Crystal record: Cd2MnZnSe4 (Cm)

This crystal was built from Cd2MnZnS4 (Cm; itself made from CdMnTe2 by substitution) by replacing S by Se.

PBE: plane-wave DFT (VASP), gave the structure

Computing times, on virtual CPUs of a shared server
Method | k-points | One run
PBE (VASP) | 6×6×4 | 2.7 min on 8 CPUs
One run is the wall time to compute the 8-atom cell from scratch, at fixed geometry with those k-points, plus any analysis of its bands, orbitals and charges, which differs between methods.

The formation energy's elemental references include antiferromagnetic fcc Mn. The spins were started parallel, and another order may lie lower.

{"space_group": "Cm (No. 8)", "abc_angstrom": [14.09, 4.248, 7.362], "angles": [90, 99.94, 90], "sites": [["Se", "2a", 0.1945, 0, 0.0602], ["Se", "2a", 0.93, 0, 0.31], ["Se", "2a", 0.696, 0, 0.5698], ["Se", "2a", 0.428, 0, 0.8088], ["Mn", "2a", 0.748, 0, 0.25], ["Zn", "2a", 0.2492, 0, 0.7506], ["Cd", "2a", 0.0013, 0, 0.9987], ["Cd", "2a", 0.5031, 0, 0.5019]]}

Mn has 4 Se at 2.53 to 2.58 Å; Zn has 4 Se at 2.48 to 2.55 Å; Cd has 4 Se at 2.65 to 2.68 Å.

Property | PBE
Band gap (eV) | 0.34
Formation energy (eV/atom) | −0.576
Spin moment per atom (μB) | 0.63
Volume per atom (Å³) | 27.13
Harmonic-mean electron mass (m_e) | 0.052
Harmonic-mean hole mass (m_e) | 0.14

In PBE the valence edge is mainly Se p and Mn d; the conduction edge is mainly Se s and Cd s.